Relaxed structures: Y3AsS2

Films of Y3AsS2 with (11-20) faces were cut to different thicknesses. Each has the bulk's composition, and bare surfaces. Indices refer to the conventional cell of the ordered crystal (P-3m1). On the cubic axes of the simpler crystal in which S and As aren't told apart, (11-20) is of the type {110}. The in-plane lattice was held at the bulk's, and all atoms relaxed.

The (11-20) surface of Y3AsS2 (P-3m1), 3.9 Å film, relaxed in r2SCAN:
12
Lattice="9.7176 0 0 0 6.9065 0 0 0 14.969" pbc="T T F"
As 4.859 3.453 6.229
S 1.572 1.161 6.423
S 8.146 5.746 6.423
Y 0 3.453 6.84
Y 6.495 1.113 6.86
Y 3.223 5.794 6.86
Y 0 0 8.129
Y 3.223 2.341 8.109
Y 6.495 4.566 8.109
S 8.146 2.293 8.546
S 1.572 4.614 8.546
As 4.859 0 8.74

The (11-20) surface of Y3AsS2 (P-3m1), 3.9 Å film, relaxed in PBEsol:
12
Lattice="9.5984 0 0 0 6.8207 0 0 0 14.969" pbc="T T F"
As 4.799 3.41 6.222
S 1.555 1.15 6.423
S 8.044 5.67 6.423
Y 0 3.41 6.843
Y 6.418 1.089 6.858
Y 3.18 5.732 6.858
Y 0 0 8.126
Y 3.18 2.322 8.111
Y 6.418 4.499 8.111
S 8.044 2.26 8.546
S 1.555 4.561 8.546
As 4.799 0 8.747

The (11-20) surface of Y3AsS2 (P-3m1), 5.9 Å film, relaxed in r2SCAN:
18
Lattice="9.7176 0 0 0 6.9065 0 0 0 16.9379" pbc="T T F"
As 4.859 3.453 6.263
S 1.561 1.161 6.508
S 8.157 5.746 6.508
Y 6.529 1.162 6.635
Y 3.189 5.745 6.635
Y 0 3.453 6.707
Y 0 0 8.469
As 4.859 0 8.469
S 8.12 2.291 8.469
Y 3.254 2.351 8.469
S 1.597 4.615 8.469
Y 6.464 4.556 8.469
Y 0 3.453 10.231
Y 6.529 1.162 10.303
Y 3.189 5.745 10.303
S 1.561 1.161 10.43
S 8.157 5.746 10.43
As 4.859 3.453 10.675

The (11-20) surface of Y3AsS2 (P-3m1), 5.9 Å film, relaxed in PBEsol:
18
Lattice="9.5984 0 0 0 6.8207 0 0 0 16.9379" pbc="T T F"
As 4.799 3.41 6.272
S 1.546 1.152 6.516
S 8.053 5.669 6.516
Y 6.461 1.135 6.65
Y 0 3.41 6.726
Y 3.137 5.686 6.65
Y 0 0 8.469
As 4.799 0 8.469
Y 3.203 2.327 8.469
S 8.019 2.261 8.469
Y 6.395 4.494 8.469
S 1.579 4.56 8.469
Y 0 3.41 10.212
Y 6.461 1.135 10.287
Y 3.137 5.686 10.287
S 1.546 1.152 10.422
S 8.053 5.669 10.422
As 4.799 3.41 10.666

The (11-20) surface of Y3AsS2 (P-3m1), 7.9 Å film, relaxed in r2SCAN:
24
Lattice="9.7176 0 0 0 6.9065 0 0 0 18.9069" pbc="T T F"
As 4.859 3.453 6.243
S 1.531 1.143 6.467
S 8.187 5.763 6.467
Y 6.581 1.203 6.666
Y 0 3.453 6.673
Y 3.136 5.703 6.666
Y 3.215 2.314 8.349
Y 6.502 4.592 8.349
As 4.859 0 8.443
Y 0 0 8.456
S 8.123 2.302 8.531
S 1.595 4.604 8.531
S 1.595 1.151 10.376
S 8.123 5.756 10.376
Y 0 3.453 10.451
As 4.859 3.453 10.464
Y 6.502 1.139 10.558
Y 3.215 5.768 10.558
Y 0 0 12.234
Y 3.136 2.25 12.24
Y 6.581 4.656 12.24
S 8.187 2.31 12.44
S 1.531 4.596 12.44
As 4.859 0 12.664

The (11-20) surface of Y3AsS2 (P-3m1), 7.9 Å film, relaxed in PBEsol:
24
Lattice="9.5984 0 0 0 6.8207 0 0 0 18.9069" pbc="T T F"
As 4.799 3.41 6.261
S 1.51 1.136 6.485
S 8.089 5.685 6.485
Y 6.484 1.156 6.705
Y 3.114 5.665 6.705
Y 0 3.41 6.771
Y 3.16 2.294 8.37
Y 6.438 4.527 8.37
Y 0 0 8.463
As 4.799 0 8.483
S 8.011 2.257 8.539
S 1.587 4.563 8.539
S 1.587 1.153 10.368
Y 0 3.41 10.444
As 4.799 3.41 10.424
S 8.011 5.668 10.368
Y 6.438 1.117 10.537
Y 3.16 5.704 10.537
Y 0 0 12.136
Y 3.114 2.255 12.202
Y 6.484 4.566 12.202
S 8.089 2.274 12.422
S 1.51 4.546 12.422
As 4.799 0 12.646

The (11-20) surface of Y3AsS2 (P-3m1), 9.8 Å film, relaxed in r2SCAN:
30
Lattice="9.7176 0 0 0 6.9065 0 0 0 20.8758" pbc="T T F"
As 4.859 3.453 6.222
S 1.542 1.145 6.497
S 8.176 5.761 6.497
Y 6.556 1.172 6.641
Y 3.162 5.734 6.641
Y 0 3.453 6.731
Y 3.249 2.34 8.335
Y 6.469 4.567 8.335
Y 0 0 8.411
As 4.859 0 8.421
S 8.129 2.293 8.482
S 1.589 4.614 8.482
S 1.605 1.173 10.438
Y 6.515 1.154 10.438
Y 0 3.453 10.438
As 4.859 3.453 10.438
S 8.112 5.733 10.438
Y 3.203 5.753 10.438
S 8.129 2.293 12.394
S 1.589 4.614 12.394
Y 0 0 12.464
As 4.859 0 12.455
Y 3.249 2.34 12.54
Y 6.469 4.567 12.54
Y 0 3.453 14.144
Y 6.556 1.172 14.235
Y 3.162 5.734 14.235
S 1.542 1.145 14.379
S 8.176 5.761 14.379
As 4.859 3.453 14.654

The (11-20) surface of Y3AsS2 (P-3m1), 9.8 Å film, relaxed in PBEsol:
30
Lattice="9.5984 0 0 0 6.8207 0 0 0 20.8758" pbc="T T F"
As 4.799 3.41 6.261
S 1.522 1.133 6.525
S 8.077 5.688 6.525
Y 6.478 1.141 6.69
Y 3.12 5.68 6.69
Y 0 3.41 6.787
Y 0 0 8.448
Y 3.192 2.314 8.373
Y 6.406 4.507 8.373
As 4.799 0 8.464
S 8.026 2.261 8.505
S 1.573 4.559 8.505
Y 6.456 1.137 10.438
S 1.597 1.168 10.438
Y 0 3.41 10.438
As 4.799 3.41 10.438
Y 3.143 5.683 10.438
S 8.001 5.653 10.438
Y 0 0 12.428
As 4.799 0 12.412
S 8.026 2.261 12.371
S 1.573 4.559 12.371
Y 3.192 2.314 12.503
Y 6.406 4.507 12.503
Y 0 3.41 14.089
Y 6.478 1.141 14.185
Y 3.12 5.68 14.185
S 1.522 1.133 14.351
S 8.077 5.688 14.351
As 4.799 3.41 14.615
